Relaxed structures: Au6GeBi2

In Au6GeBi2, one Bi atom in 6 was replaced by Mg or Mn. All runs used one cell of 27 atoms, in which the atoms and the lattice relaxed.

Au6GeBi2 (P-3), relaxed in PBEsol:
{"group": "P-3", "cell": {"a": 5.834, "c": 6.162}, "sites": [["Au", "6g", 0.1366, 0.3477, 0.3224], ["Bi", "2d", "1/3", "2/3", 0.8712], ["Ge", "1a", 0, 0, 0]]}

Au6GeBi2 (P-3), relaxed in HSE06:
{"group": "P-3", "cell": {"a": 5.981, "c": 6.043}, "sites": [["Au", "6g", 0.1398, 0.3511, 0.3192], ["Bi", "2d", "1/3", "2/3", 0.8547], ["Ge", "1a", 0, 0, 0]]}

Au6GeBi2 (P-3), relaxed in HSE12s:
{"group": "P-3", "cell": {"a": 6.001, "c": 6.016}, "sites": [["Au", "6g", 0.1422, 0.3515, 0.3182], ["Bi", "2d", "1/3", "2/3", 0.8497], ["Ge", "1a", 0, 0, 0]]}

Mg substituting for Bi in Au6GeBi2 (P-3), 1 in 6, relaxed in PBEsol:
{"group": "R3", "cell": {"a": 10.034, "c": 18.615}, "sites": [["Au", "9b", 0.0061, 0.5085, 0.5626], ["Au", "9b", 0.009, 0.5103, 0.2293], ["Au", "9b", 0.0148, 0.5137, 0.8961], ["Au", "9b", 0.1648, 0.0085, 0.7757], ["Au", "9b", 0.1652, 0.0126, 0.4434], ["Au", "9b", 0.1684, 0.013, 0.1068], ["Bi", "3a", 0, 0, 0.6217], ["Bi", "3a", 0, 0, 0.9572], ["Bi", "9b", 0.0023, 0.6746, 0.3776], ["Ge", "9b", 0.0013, 0.3275, 0.3357], ["Mg", "3a", 0, 0, 0.2394]]}

Mg substituting for Bi in Au6GeBi2 (P-3), 1 in 6, relaxed in HSE06:
{"group": "R3", "cell": {"a": 10.237, "c": 18.393}, "sites": [["Au", "9b", 0.0037, 0.5076, 0.5637], ["Au", "9b", 0.0118, 0.5171, 0.2298], ["Au", "9b", 0.0191, 0.5142, 0.8972], ["Au", "9b", 0.164, 0.0097, 0.7755], ["Au", "9b", 0.1642, 0.0124, 0.4416], ["Au", "9b", 0.1675, 0.0148, 0.1053], ["Bi", "3a", 0, 0, 0.6182], ["Bi", "3a", 0, 0, 0.9515], ["Bi", "9b", 0.0028, 0.677, 0.3814], ["Ge", "9b", 0.0014, 0.3316, 0.3355], ["Mg", "3a", 0, 0, 0.2401]]}

Mg substituting for Bi in Au6GeBi2 (P-3), 1 in 6, relaxed in HSE12s:
{"group": "R3", "cell": {"a": 10.245, "c": 18.395}, "sites": [["Au", "9b", 0.0024, 0.5066, 0.2307], ["Au", "9b", 0.0106, 0.5169, 0.8967], ["Au", "9b", 0.0187, 0.5137, 0.5641], ["Au", "9b", 0.1634, 0.0085, 0.442], ["Au", "9b", 0.164, 0.0114, 0.1084], ["Au", "9b", 0.1672, 0.0143, 0.7718], ["Bi", "3a", 0, 0, 0.2837], ["Bi", "3a", 0, 0, 0.6173], ["Bi", "9b", 0.0031, 0.6783, 0.0484], ["Ge", "9b", 0.0015, 0.3318, 0.0023], ["Mg", "3a", 0, 0, 0.906]]}

Mn substituting for Bi in Au6GeBi2 (P-3), 1 in 6, spin-polarized, relaxed in PBEsol:
{"group": "R3", "cell": {"a": 9.996, "c": 18.749}, "sites": [["Au", "9b", 0.0013, 0.505, 0.5628], ["Au", "9b", 0.0081, 0.5116, 0.23], ["Au", "9b", 0.0171, 0.513, 0.898], ["Au", "9b", 0.1647, 0.0077, 0.7767], ["Au", "9b", 0.1659, 0.0125, 0.4453], ["Au", "9b", 0.168, 0.011, 0.1058], ["Bi", "3a", 0, 0, 0.6219], ["Bi", "3a", 0, 0, 0.9548], ["Bi", "9b", 0.0037, 0.6779, 0.3771], ["Ge", "9b", 0.0004, 0.3273, 0.3365], ["Mn", "3a", 0, 0, 0.227]]}

Mn substituting for Bi in Au6GeBi2 (P-3), 1 in 6, spin-polarized, relaxed in HSE06:
{"group": "R3", "cell": {"a": 10.197, "c": 18.541}, "sites": [["Au", "9b", 0.0006, 0.5057, 0.2302], ["Au", "9b", 0.0083, 0.5145, 0.8962], ["Au", "9b", 0.0167, 0.5124, 0.5655], ["Au", "9b", 0.1627, 0.0058, 0.4419], ["Au", "9b", 0.1648, 0.0124, 0.1095], ["Au", "9b", 0.1656, 0.0099, 0.7722], ["Bi", "3a", 0, 0, 0.2839], ["Bi", "3a", 0, 0, 0.618], ["Bi", "9b", 0.0052, 0.6794, 0.0471], ["Ge", "9b", 0.0031, 0.336, 0.6694], ["Mn", "3a", 0, 0, 0.9021]]}

Mn substituting for Bi in Au6GeBi2 (P-3), 1 in 6, spin-polarized, relaxed in HSE12s:
{"group": "R3", "cell": {"a": 10.229, "c": 18.461}, "sites": [["Au", "9b", 0.0044, 0.5128, 0.8961], ["Au", "9b", 0.0142, 0.5118, 0.5656], ["Au", "9b", 0.16, 0.0013, 0.4411], ["Au", "9b", 0.1624, 0.8274, 0.564], ["Au", "9b", 0.1636, 0.01, 0.1092], ["Au", "9b", 0.1638, 0.0071, 0.7723], ["Bi", "3a", 0, 0, 0.2809], ["Bi", "3a", 0, 0, 0.6173], ["Bi", "9b", 0.0059, 0.6805, 0.048], ["Ge", "9b", 0.0027, 0.3359, 0.6694], ["Mn", "3a", 0, 0, 0.9051]]}
